Relaxed structures: BiPTa2O4S4

Sheets with different numbers of layers were taken from layered BiPTa2O4S4, stacked as in the bulk. Each sheet stands free in vacuum, and its atoms and in-plane lattice relaxed.

BiPTa2O4S4 (Cm), relaxed in PBE+D3(BJ) (GPAW):
{"group": "Cm", "cell": {"a": 10.847, "b": 6.73, "c": 6.893, "beta": 117.88}, "sites": [["Bi", "2a", 0.0231, 0, 0.464], ["O", "2a", 0.2546, 0, 0.8421], ["O", "2a", 0.2664, 0.5, 0.8353], ["O", "4b", 0.4674, 0.2544, 0.1773], ["P", "2a", 0.4818, 0, 0.5242], ["S", "2a", 0.2419, 0.5, 0.2417], ["S", "2a", 0.2572, 0, 0.2712], ["S", "4b", 0.4878, 0.2379, 0.7339], ["Ta", "4b", 0.2823, 0.2565, 0.9995]]}

A sheet of BiPTa2O4S4 (Cm), 1 layer, relaxed in PBE+D3(BJ) (GPAW):
12
Lattice="7.2714 0.018 0 -3.0705 5.9171 0 0 0 15.6386" pbc="T T F"
S 1.965 0.933 6.426
S 0.359 4.028 6.426
S 5.409 0.929 6.514
S 4.018 3.963 6.509
P 0.516 5.901 7.451
Bi 2.143 2.99 8.134
Ta 5.605 2.942 8.184
Ta 4.097 5.848 8.184
O -0.117 1.817 8.768
O -1.674 4.764 8.861
O 4.296 2.264 9.195
O 2.789 5.168 9.195

A sheet of BiPTa2O4S4 (Cm), 2 layers, relaxed in PBE+D3(BJ) (GPAW):
24
Lattice="7.2833 0.014 0 -3.0788 5.9332 0 0 0 20.9164" pbc="T T F"
S 1.954 0.926 6.471
S 5.394 0.916 6.535
S 0.343 4.031 6.471
S 4.002 3.96 6.532
P 0.501 5.908 7.49
Ta 5.601 2.942 8.195
Bi 2.129 2.988 8.189
Ta 4.091 5.852 8.195
O -0.134 1.813 8.758
O -1.696 4.768 8.867
O 4.281 2.256 9.197
O 2.77 5.169 9.197
S 0.266 0.23 11.725
S -1.198 3.051 11.725
S 3.907 0.145 11.751
S 2.204 3.026 11.767
P 0.42 2.1 12.752
Ta 4.004 2.037 13.415
Bi -1.017 5.121 13.413
Ta 2.431 5.068 13.415
O 3.975 3.945 13.981
O 5.497 0.97 14.1
O 2.701 1.371 14.446
O 1.137 4.386 14.446
